Relaxed structures: Pd2Au5Zn

In Pd2Au5Zn, one Au atom in 20 (site 3 of 3) was replaced by Ni, Ga or Pt. All runs used one cell of 32 atoms, in which the atoms and the lattice relaxed.

Ni substituting for Au (site 3 of 3) in Pd2Au5Zn (Pbam), 1 in 20, relaxed in r2SCAN:
32
Lattice="-5.7119 -0.048 -3.9577 5.7119 0.048 -3.9577 -0.0957 -11.4409 0" pbc="T T T"
Au 2.723 -8.607 -5.937
Au -0.135 -8.545 -5.937
Zn -0.064 -5.633 -5.937
Au -2.767 -2.866 -5.937
Ni 0.04 -2.882 -5.937
Au 0.053 -0.074 -5.937
Zn -2.837 -0.039 -5.937
Au 1.392 -4.216 -4.053
Au -4.413 -10.06 -3.958
Pd -1.603 -10.133 -3.975
Au 1.299 -10.012 -3.958
Au -1.559 -7.155 -3.981
Pd 1.243 -7.031 -3.971
Pd -1.37 -4.367 -4.005
Au -1.326 -1.503 -4.004
Pd -4.171 -1.403 -3.969
Pd 4.109 -10.085 -3.94
Pd -4.469 -7.079 -3.944
Au 4.153 -7.107 -3.934
Au -4.319 -4.264 -3.862
Pd 4.342 -4.319 -3.91
Au 4.386 -1.455 -3.911
Pd 1.541 -1.355 -3.947
Au 2.705 -8.597 -1.979
Au -0.144 -8.531 -1.979
Au -2.878 -5.732 -1.979
Zn -0.072 -5.711 -1.979
Au 2.716 -5.664 -1.979
Au 0.045 -2.944 -1.979
Au -2.841 -2.796 -1.979
Zn -2.825 -0.03 -1.979
Au -0.008 -0.024 -1.979

Ni substituting for Au (site 3 of 3) in Pd2Au5Zn (Pbam), 1 in 20, relaxed in PBEsol:
32
Lattice="-5.6603 -0.039 -3.9247 5.6603 0.039 -3.9247 -0.0777 -11.3391 0" pbc="T T T"
Au -0.118 -8.478 -5.887
Au 2.714 -8.525 -5.887
Zn -0.054 -5.594 -5.887
Au -2.748 -2.836 -5.887
Ni 0.043 -2.847 -5.887
Au 0.041 -0.067 -5.887
Zn -2.816 -0.034 -5.887
Pd -1.359 -4.312 -3.969
Au 1.386 -4.19 -4.008
Au -1.329 -1.478 -3.966
Au -4.352 -9.966 -3.924
Pd -1.563 -10.023 -3.939
Pd 4.098 -9.984 -3.91
Au 1.309 -9.927 -3.925
Au -1.523 -7.087 -3.945
Pd -4.401 -7.026 -3.912
Pd 1.259 -6.987 -3.938
Au 4.137 -7.048 -3.904
Pd 4.301 -4.274 -3.88
Pd -4.15 -1.399 -3.926
Pd 1.51 -1.36 -3.924
Au 4.331 -1.439 -3.883
Au -4.274 -4.229 -3.841
Au -0.126 -8.464 -1.962
Au 2.697 -8.517 -1.962
Au -2.845 -5.677 -1.962
Zn -0.058 -5.658 -1.962
Au 2.714 -5.621 -1.962
Au 0.046 -2.903 -1.962
Au -2.811 -2.785 -1.962
Zn -2.802 -0.028 -1.962
Au -0.004 -0.023 -1.962

Ni substituting for Au (site 3 of 3) in Pd2Au5Zn (Pbam), 1 in 20, relaxed in HSE06:
32
Lattice="-5.7318 -0.0552 -3.9532 5.7318 0.0552 -3.9532 -0.1103 -11.4762 0" pbc="T T T"
Au -0.159 -8.579 -5.93
Au 2.707 -8.62 -5.93
Zn -0.078 -5.646 -5.93
Au -2.775 -2.888 -5.93
Ni 0.049 -2.892 -5.93
Au 0.05 -0.063 -5.93
Zn -2.842 -0.045 -5.93
Pd -1.627 -10.162 -3.968
Au -4.448 -10.09 -3.954
Au 1.284 -10.035 -3.952
Au -1.584 -7.187 -3.975
Pd 1.23 -7.052 -3.963
Pd -1.376 -4.388 -3.983
Au 1.401 -4.222 -4.043
Au -1.323 -1.513 -4.005
Pd -4.177 -1.411 -3.956
Pd 1.555 -1.356 -3.95
Pd 4.105 -10.107 -3.939
Pd -4.502 -7.107 -3.944
Au 4.148 -7.132 -3.932
Au -4.331 -4.277 -3.864
Pd 4.355 -4.333 -3.923
Au 4.408 -1.458 -3.902
Au -0.17 -8.571 -1.977
Au 2.69 -8.609 -1.977
Au -2.911 -5.76 -1.977
Zn -0.079 -5.727 -1.977
Au 2.729 -5.674 -1.977
Au 0.059 -2.931 -1.977
Au -2.829 -2.826 -1.977
Zn -2.833 -0.039 -1.977
Au -0.002 -0.026 -1.977

Ga substituting for Au (site 3 of 3) in Pd2Au5Zn (Pbam), 1 in 20, relaxed in r2SCAN:
32
Lattice="-5.7409 0.0428 -3.9776 5.7409 -0.0428 -3.9776 0.0856 -11.4224 0" pbc="T T T"
Au 0.004 -11.415 -5.966
Zn 2.933 -11.415 -5.966
Au 2.915 -8.61 -5.966
Au 0.037 -8.545 -5.966
Zn 0.117 -5.802 -5.966
Ga 0.059 -2.816 -5.966
Pd -1.264 -4.235 -4.202
Pd 1.391 -1.46 -4.09
Au 1.499 -10.055 -3.979
Pd 4.315 -10.078 -4.004
Au -4.242 -10.012 -3.976
Pd -1.426 -10.035 -3.951
Pd -4.276 -7.058 -3.957
Au -1.346 -7.075 -3.979
Pd 1.465 -7.101 -3.999
Au 4.395 -7.117 -3.976
Au 1.5 -4.327 -4.021
Au -1.486 -1.386 -3.975
Au 4.255 -1.428 -3.981
Au -4.241 -4.284 -3.934
Pd -4.35 -1.418 -3.865
Pd 4.477 -4.277 -3.753
Zn 2.915 -11.414 -1.989
Au 2.922 -8.632 -1.989
Au 0.056 -8.533 -1.989
Zn 0.098 -5.73 -1.989
Au 2.888 -5.747 -1.989
Au -2.689 -5.646 -1.989
Au -0.001 -2.987 -1.989
Au -2.814 -2.82 -1.989
Au 2.818 -2.754 -1.989
Au 0.015 -0.055 -1.989

Ga substituting for Au (site 3 of 3) in Pd2Au5Zn (Pbam), 1 in 20, relaxed in PBEsol:
32
Lattice="-5.6844 0.0425 -3.9476 5.6844 -0.0425 -3.9476 0.0849 -11.3225 0" pbc="T T T"
Zn 2.905 -11.321 -5.921
Au 0.033 -8.473 -5.921
Au 2.883 -8.534 -5.921
Zn 0.101 -5.742 -5.921
Ga 0.053 -2.798 -5.921
Au -0.061 0.001 -5.921
Pd -1.27 -4.211 -4.121
Pd 4.275 -9.987 -3.966
Au -1.344 -7.025 -3.95
Pd 1.447 -7.043 -3.962
Au 1.483 -4.282 -3.992
Pd 1.399 -1.439 -4.035
Au 1.48 -9.955 -3.949
Au -4.205 -9.912 -3.946
Pd -1.409 -9.944 -3.929
Au 4.34 -7.067 -3.945
Pd -4.237 -7 -3.933
Au -4.201 -4.239 -3.904
Pd -4.285 -1.396 -3.86
Au -1.45 -1.381 -3.948
Au 4.234 -1.423 -3.947
Pd 4.415 -4.254 -3.774
Zn 2.888 -11.327 -1.974
Au 2.886 -8.55 -1.974
Au 0.046 -8.46 -1.974
Zn 0.081 -5.665 -1.974
Au 2.866 -5.69 -1.974
Au -2.688 -5.609 -1.974
Au 0.019 -2.932 -1.974
Au -2.782 -2.793 -1.974
Au 2.82 -2.758 -1.974
Au 0.007 -0.039 -1.974

Ga substituting for Au (site 3 of 3) in Pd2Au5Zn (Pbam), 1 in 20, relaxed in HSE06:
32
Lattice="-5.7585 0.044 -3.9734 5.7585 -0.044 -3.9734 0.088 -11.4592 0" pbc="T T T"
Zn 2.945 -11.454 -5.96
Au 0.016 -11.449 -5.96
Au 0.017 -8.58 -5.96
Au 2.902 -8.631 -5.96
Zn 0.114 -5.824 -5.96
Ga 0.071 -2.824 -5.96
Pd -1.249 -4.262 -4.173
Pd 1.424 -1.455 -4.087
Pd -1.451 -10.078 -3.953
Au 1.481 -10.069 -3.974
Pd 4.307 -10.122 -3.993
Au -4.277 -10.025 -3.973
Au 4.384 -7.161 -3.971
Pd -4.312 -7.07 -3.959
Au -1.375 -7.117 -3.976
Pd 1.447 -7.114 -3.987
Au 1.526 -4.327 -4.015
Au -1.459 -1.404 -3.976
Au 4.3 -1.448 -3.971
Au -4.233 -4.283 -3.932
Pd -4.335 -1.411 -3.86
Pd 4.51 -4.306 -3.773
Zn 2.921 -11.458 -1.987
Au 0.029 -8.57 -1.987
Au 2.907 -8.648 -1.987
Au 2.909 -5.76 -1.987
Au -2.711 -5.674 -1.987
Zn 0.092 -5.737 -1.987
Au 0.034 -2.963 -1.987
Au -2.792 -2.837 -1.987
Au 2.861 -2.787 -1.987
Au 0.009 -0.045 -1.987

Pt substituting for Au (site 3 of 3) in Pd2Au5Zn (Pbam), 1 in 20, relaxed in r2SCAN:
32
Lattice="-5.7252 -0.045 -3.9691 5.7252 0.045 -3.9691 -0.0898 -11.4767 0" pbc="T T T"
Au -0.131 -8.563 -5.954
Au 2.731 -8.636 -5.954
Zn -0.05 -5.65 -5.954
Au -2.794 -2.861 -5.954
Pt 0.043 -2.932 -5.954
Zn -2.86 -0.027 -5.954
Au 0.024 -0.028 -5.954
Au -4.42 -10.082 -3.966
Pd -1.607 -10.144 -3.979
Pd 4.118 -10.099 -3.959
Au 1.305 -10.037 -3.972
Au -1.551 -7.187 -3.985
Pd -4.467 -7.116 -3.956
Pd 1.258 -7.071 -3.982
Au 4.174 -7.142 -3.953
Pd -1.37 -4.399 -3.964
Pd 4.355 -4.354 -3.974
Au -4.287 -4.32 -3.954
Au 1.438 -4.275 -3.984
Au -1.37 -1.464 -3.986
Pd -4.191 -1.392 -3.973
Au 4.356 -1.419 -3.952
Pd 1.534 -1.347 -3.965
Au -0.136 -8.555 -1.985
Au 2.718 -8.632 -1.985
Au -2.897 -5.763 -1.985
Zn -0.057 -5.739 -1.985
Au 2.777 -5.71 -1.985
Au 0.044 -2.915 -1.985
Au -2.833 -2.831 -1.985
Zn -2.837 -0.028 -1.985
Au -0.001 -0.003 -1.985

Pt substituting for Au (site 3 of 3) in Pd2Au5Zn (Pbam), 1 in 20, relaxed in PBEsol:
32
Lattice="-5.6714 -0.0398 -3.9381 5.6714 0.0398 -3.9381 -0.0794 -11.372 0" pbc="T T T"
Au 2.716 -8.55 -5.907
Au -0.12 -8.494 -5.907
Zn -0.045 -5.617 -5.907
Pt 0.043 -2.892 -5.907
Au -2.773 -2.836 -5.907
Zn -2.834 -0.023 -5.907
Au 0.019 -0.025 -5.907
Au -1.521 -7.117 -3.951
Au 1.424 -4.241 -3.952
Au -1.368 -1.444 -3.953
Au -4.363 -9.989 -3.936
Pd -1.571 -10.034 -3.946
Pd 4.1 -9.994 -3.93
Au 1.308 -9.949 -3.94
Pd -4.404 -7.062 -3.928
Au 4.15 -7.077 -3.925
Pd 1.268 -7.022 -3.949
Au -4.248 -4.281 -3.924
Pd -1.362 -4.343 -3.938
Pd 4.309 -4.303 -3.938
Pd -4.167 -1.39 -3.938
Pd 1.504 -1.35 -3.938
Au 4.303 -1.404 -3.924
Au -0.124 -8.487 -1.969
Au 2.704 -8.547 -1.969
Au -2.865 -5.706 -1.969
Zn -0.049 -5.685 -1.969
Au 2.763 -5.66 -1.969
Au 0.042 -2.882 -1.969
Au -2.805 -2.814 -1.969
Zn -2.815 -0.024 -1.969
Au 0 -0.004 -1.969

Pt substituting for Au (site 3 of 3) in Pd2Au5Zn (Pbam), 1 in 20, relaxed in HSE06:
32
Lattice="-5.7423 -0.0461 -3.9665 5.7423 0.0461 -3.9665 -0.092 -11.5069 0" pbc="T T T"
Au -0.147 -8.596 -5.95
Au 2.723 -8.647 -5.95
Zn -0.052 -5.658 -5.95
Au -2.789 -2.881 -5.95
Pt 0.056 -2.933 -5.95
Zn -2.866 -0.029 -5.95
Au 0.024 -0.03 -5.95
Pd -1.621 -10.17 -3.976
Au -4.445 -10.104 -3.964
Au 1.297 -10.058 -3.969
Pd 4.121 -10.124 -3.957
Au -1.566 -7.211 -3.98
Au 4.176 -7.165 -3.953
Pd -4.488 -7.136 -3.956
Pd 1.254 -7.09 -3.977
Pd -1.368 -4.41 -3.957
Pd 4.375 -4.364 -3.976
Au -4.291 -4.326 -3.953
Au 1.451 -4.28 -3.98
Au -1.364 -1.475 -3.983
Pd -4.197 -1.397 -3.97
Pd 1.545 -1.351 -3.963
Au 4.378 -1.429 -3.95
Au -0.152 -8.591 -1.983
Au 2.712 -8.642 -1.983
Au -2.911 -5.777 -1.983
Zn -0.057 -5.754 -1.983
Au 2.791 -5.723 -1.983
Au 0.058 -2.911 -1.983
Au -2.83 -2.85 -1.983
Zn -2.848 -0.03 -1.983
Au -0.001 -0.004 -1.983
